Relaxed structures: Cu2O

Biaxial strain was applied to Cu2O in the (111) plane. Positive strain is tensile. The atoms and the rest of the lattice relaxed, so that the only stress is the imposed one.

Cu2O (Pn-3m), -1.2% biaxial strain in the (111) plane, relaxed in PBEsol (GPAW):
{"group": "R-3m", "cell": {"a": 5.936, "c": 7.528}, "sites": [["Cu", "3a", 0, 0, 0], ["Cu", "9e", 0, 0.5, 0], ["O", "6c", 0, 0, 0.2446]]}

Cu2O (Pn-3m), +1.2% biaxial strain in the (111) plane, relaxed in PBEsol (GPAW):
{"group": "R-3m", "cell": {"a": 6.081, "c": 7.189}, "sites": [["Cu", "3b", 0, 0, 0.5], ["Cu", "9d", 0, 0.5, 0.5], ["O", "6c", 0, 0, 0.2442]]}

Cu2O (Pn-3m), +2.4% biaxial strain in the (111) plane, relaxed in PBEsol (GPAW):
{"group": "R-3m", "cell": {"a": 6.153, "c": 7.023}, "sites": [["Cu", "3b", 0, 0, 0.5], ["Cu", "9d", 0, 0.5, 0.5], ["O", "6c", 0, 0, 0.2382]]}

Cu2O (Pn-3m), +2.4% biaxial strain in the (111) plane, other dimensions held, relaxed in PBEsol (GPAW):
{"group": "R-3m", "cell": {"a": 6.153, "c": 7.359}, "sites": [["Cu", "3b", 0, 0, 0.5], ["Cu", "9d", 0, 0.5, 0.5], ["O", "6c", 0, 0, 0.2464]]}
